Relaxed structures: SrSiO3

In SrSiO3, one Si atom in 8 (site 1 of 2) was replaced by B or Ge. All runs used one cell of 40 atoms, in which the atoms and the lattice relaxed.

SrSiO3 (P21/c), relaxed in r2SCAN+rVV10:
{"group": "P2_1/c", "cell": {"a": 7.45, "b": 6.046, "c": 13.443, "beta": 117.14}, "sites": [["O", "4e", 0.0099, 0.6175, 0.8531], ["O", "4e", 0.0545, 0.175, 0.8983], ["O", "4e", 0.3057, 0.0869, 0.3433], ["O", "4e", 0.3182, 0.0618, 0.5425], ["O", "4e", 0.3988, 0.6295, 0.546], ["O", "4e", 0.4332, 0.6776, 0.2311], ["Si", "4e", 0.1574, 0.0879, 0.4079], ["Si", "4e", 0.4512, 0.6493, 0.1182], ["Sr", "4e", 0.2158, 0.0974, 0.1254], ["Sr", "4e", 0.2555, 0.5924, 0.3394]]}

B substituting for Si (site 1 of 2) in SrSiO3 (P21/c), 1 in 8, spin-polarized, relaxed in HSE06:
40
Lattice="0.0053 -6.0412 0.0315 -7.477 0.0067 0.0165 -1.2923 0.0637 -11.9681" pbc="T T T"
O -6.521 -2.566 -11.577
O -6.315 -5.243 -11.455
O -2.311 -4.974 -10.791
Si -3.087 -3.572 -10.847
Si -6.215 -3.873 -10.635
Sr -7.961 -0.741 -10.468
O -4.597 -3.745 -10.131
O -2.416 -2.316 -10.128
Sr -4.233 -0.465 -10.08
O -7.021 -3.849 -9.26
O -6.19 -0.913 -8.73
Sr -1.474 -3.525 -7.833
O -1.128 -0.536 -7.845
O -3.364 -5.292 -7.698
Sr -5.226 -3.574 -7.529
Si -7.016 -0.837 -7.372
O -3.347 -1.922 -7.136
Si -2.624 -0.495 -7.065
O -7.014 -2.178 -6.519
O -6.528 -5.586 -6.429
O -2.23 -0.305 -5.464
O -1.667 -3.737 -5.341
Si -6.125 -5.422 -4.829
O -5.423 -3.995 -4.71
Si -1.71 -5.086 -4.503
Sr -3.547 -2.36 -4.455
O -5.352 -0.608 -4.205
O -7.607 -5.442 -4.019
Sr -7.238 -2.367 -3.966
O -2.527 -4.989 -3.142
O -1.824 -1.964 -2.725
Sr -4.512 -5.501 -1.895
O -4.25 -2.473 -1.836
O -6.436 -3.46 -1.621
Sr -0.815 -5.442 -1.422
Si -2.685 -2.124 -1.39
O -6.375 -1.31 -1.257
B -5.547 -2.485 -1.053
O -2.687 -0.754 -0.56
O -2.135 -3.394 -0.481

B substituting for Si (site 1 of 2) in SrSiO3 (P21/c), 1 in 8, spin-polarized, relaxed in PBEsol:
40
Lattice="-0.0019 -5.9927 0.0317 -7.4469 -0.0022 0.0326 -1.2612 0.0624 -11.9109" pbc="T T T"
O -6.477 -2.531 -11.514
O -6.27 -5.231 -11.408
Si -3.049 -3.552 -10.776
O -2.266 -4.96 -10.712
Si -6.184 -3.853 -10.577
Sr -7.911 -0.739 -10.399
O -4.564 -3.726 -10.051
O -2.379 -2.285 -10.056
Sr -4.199 -0.469 -10.019
O -7.002 -3.852 -9.197
O -6.14 -0.955 -8.683
Sr -1.466 -3.515 -7.796
O -1.123 -0.515 -7.838
O -3.377 -5.238 -7.656
Sr -5.21 -3.535 -7.488
Si -6.982 -0.841 -7.325
O -3.336 -1.936 -7.105
Si -2.617 -0.498 -7.032
O -6.5 -5.518 -6.401
O -6.997 -2.177 -6.448
O -2.207 -0.331 -5.423
O -1.626 -3.701 -5.327
Si -6.076 -5.386 -4.794
O -5.376 -3.949 -4.665
Si -1.688 -5.048 -4.471
Sr -3.504 -2.361 -4.428
O -5.282 -0.631 -4.186
O -7.555 -5.434 -3.957
Sr -7.183 -2.344 -3.919
O -2.516 -4.915 -3.107
O -1.792 -1.921 -2.713
Sr -4.501 -5.45 -1.891
O -4.243 -2.441 -1.846
O -6.413 -3.468 -1.615
Sr -0.794 -5.401 -1.409
Si -2.671 -2.097 -1.38
O -6.37 -1.27 -1.249
B -5.551 -2.46 -1.055
O -2.129 -3.388 -0.479
O -2.677 -0.724 -0.537

B substituting for Si (site 1 of 2) in SrSiO3 (P21/c), 1 in 8, spin-polarized, relaxed in r2SCAN:
40
Lattice="0.0004 -6.0094 0.0308 -7.4718 0.0007 0.0433 -1.2485 0.0609 -11.9516" pbc="T T T"
O -6.465 -2.538 -11.544
O -6.264 -5.223 -11.435
Si -3.048 -3.559 -10.819
O -2.27 -4.961 -10.746
Si -6.172 -3.854 -10.609
Sr -7.922 -0.731 -10.426
O -4.557 -3.718 -10.093
O -2.367 -2.301 -10.112
Sr -4.203 -0.483 -10.044
O -6.993 -3.85 -9.24
O -6.157 -0.933 -8.684
Sr -1.449 -3.53 -7.836
O -1.111 -0.516 -7.846
O -3.364 -5.265 -7.67
Sr -5.207 -3.551 -7.502
Si -6.998 -0.836 -7.335
O -3.323 -1.929 -7.135
Si -2.603 -0.5 -7.052
O -7.007 -2.171 -6.471
O -6.521 -5.543 -6.401
O -2.196 -0.326 -5.45
O -1.625 -3.723 -5.344
Si -6.101 -5.402 -4.802
O -5.4 -3.975 -4.664
Si -1.683 -5.067 -4.496
Sr -3.517 -2.366 -4.442
O -5.309 -0.624 -4.2
O -7.579 -5.443 -3.977
Sr -7.216 -2.35 -3.924
O -2.513 -4.944 -3.142
O -1.807 -1.941 -2.702
Sr -4.509 -5.444 -1.898
O -4.251 -2.467 -1.834
O -6.435 -3.467 -1.586
Sr -0.801 -5.423 -1.415
Si -2.686 -2.112 -1.377
O -6.375 -1.286 -1.247
B -5.552 -2.469 -1.039
O -2.148 -3.393 -0.471
O -2.692 -0.745 -0.541

B substituting for Si (site 1 of 2) in SrSiO3 (P21/c), 1 in 8, spin-polarized, relaxed in r2SCAN+rVV10:
40
Lattice="-0.0005 -5.9739 0.0311 -7.4433 -0.0004 0.0555 -1.2239 0.0614 -11.8997" pbc="T T T"
O -6.414 -2.505 -11.482
O -6.217 -5.191 -11.391
Si -3.014 -3.538 -10.764
O -2.236 -4.937 -10.682
Si -6.13 -3.829 -10.556
Sr -7.874 -0.715 -10.37
O -2.33 -2.278 -10.066
O -4.52 -3.688 -10.032
Sr -4.174 -0.488 -9.988
O -6.959 -3.846 -9.193
O -6.116 -0.948 -8.634
Sr -1.433 -3.521 -7.809
O -1.102 -0.503 -7.824
O -3.357 -5.229 -7.628
Sr -5.183 -3.522 -7.461
Si -6.965 -0.83 -7.291
O -3.305 -1.927 -7.111
Si -2.589 -0.499 -7.021
O -6.494 -5.495 -6.368
O -6.982 -2.158 -6.419
O -2.172 -0.337 -5.421
O -1.599 -3.702 -5.327
Si -6.064 -5.371 -4.772
O -5.362 -3.948 -4.622
Si -1.663 -5.04 -4.473
Sr -3.489 -2.36 -4.421
O -5.265 -0.63 -4.184
O -7.534 -5.422 -3.935
Sr -7.179 -2.331 -3.887
O -2.497 -4.897 -3.125
O -1.792 -1.912 -2.685
Sr -4.489 -5.394 -1.894
O -4.238 -2.462 -1.831
O -6.423 -3.456 -1.556
Sr -0.791 -5.401 -1.403
Si -2.677 -2.099 -1.367
O -6.359 -1.274 -1.247
B -5.534 -2.452 -1.029
O -2.144 -3.385 -0.468
O -2.69 -0.736 -0.526

Ge substituting for Si (site 1 of 2) in SrSiO3 (P21/c), 1 in 8, relaxed in PBEsol:
40
Lattice="0.0143 -6.0827 -0.0094 -7.4837 0.0175 -0.043 -1.3887 -0.0152 -12.0334" pbc="T T T"
O -6.16 -5.241 -11.518
O -6.725 -2.598 -11.423
O -2.403 -5.018 -10.856
Si -3.107 -3.57 -10.939
Si -6.193 -3.933 -10.593
Sr -8.015 -0.53 -10.532
O -2.351 -2.314 -10.281
Sr -4.275 -0.548 -10.169
O -4.602 -3.59 -10.134
O -7.015 -4.144 -9.232
O -6.236 -1.048 -8.856
Sr -1.532 -3.577 -7.94
O -1.164 -0.602 -7.9
O -3.403 -5.385 -7.835
Sr -5.248 -3.69 -7.54
Si -7.055 -0.933 -7.488
O -3.405 -1.997 -7.225
Si -2.682 -0.558 -7.145
O -6.523 -5.745 -6.563
O -7.094 -2.296 -6.642
O -1.756 -3.821 -5.48
O -2.321 -0.381 -5.521
Si -6.17 -5.563 -4.941
O -5.438 -4.126 -4.864
Si -1.793 -5.175 -4.618
Sr -3.583 -2.433 -4.521
O -7.689 -5.499 -4.193
Sr -7.332 -2.539 -4.198
O -5.455 -0.736 -4.24
O -2.623 -5.031 -3.258
O -1.783 -1.972 -2.814
O -4.183 -2.555 -1.982
Sr -4.6 -5.492 -1.95
O -6.575 -3.803 -1.895
Sr -0.896 -5.48 -1.539
Si -2.634 -2.129 -1.465
O -6.508 -0.91 -1.175
Ge -5.793 -2.481 -1.121
O -2.746 -0.776 -0.606
O -2.098 -3.388 -0.524

Ge substituting for Si (site 1 of 2) in SrSiO3 (P21/c), 1 in 8, relaxed in r2SCAN:
40
Lattice="0.0133 -6.1003 -0.0095 -7.5023 0.0162 -0.0316 -1.3736 -0.0157 -12.0655" pbc="T T T"
O -6.151 -5.244 -11.54
O -6.717 -2.617 -11.457
Si -3.107 -3.58 -10.969
O -2.406 -5.021 -10.875
Si -6.183 -3.939 -10.622
Sr -8.02 -0.529 -10.552
O -2.342 -2.333 -10.32
O -4.598 -3.592 -10.175
Sr -4.277 -0.562 -10.179
O -7.003 -4.15 -9.27
O -6.252 -1.046 -8.847
Sr -1.516 -3.597 -7.973
O -1.155 -0.596 -7.905
O -3.395 -5.414 -7.842
Sr -5.245 -3.697 -7.551
Si -7.07 -0.931 -7.487
O -3.388 -1.99 -7.25
Si -2.668 -0.559 -7.157
O -6.538 -5.77 -6.563
O -7.104 -2.29 -6.65
O -1.748 -3.848 -5.492
O -2.311 -0.374 -5.542
Si -6.189 -5.581 -4.949
O -5.459 -4.153 -4.856
Si -1.782 -5.197 -4.639
Sr -3.589 -2.445 -4.53
O -5.467 -0.728 -4.257
O -7.703 -5.527 -4.21
Sr -7.352 -2.537 -4.186
O -2.613 -5.052 -3.288
O -1.799 -1.984 -2.797
Sr -4.605 -5.499 -1.962
O -4.192 -2.568 -1.961
O -6.59 -3.803 -1.872
Sr -0.895 -5.501 -1.54
Si -2.648 -2.141 -1.455
O -6.51 -0.927 -1.181
Ge -5.796 -2.488 -1.113
O -2.757 -0.794 -0.605
O -2.112 -3.39 -0.513
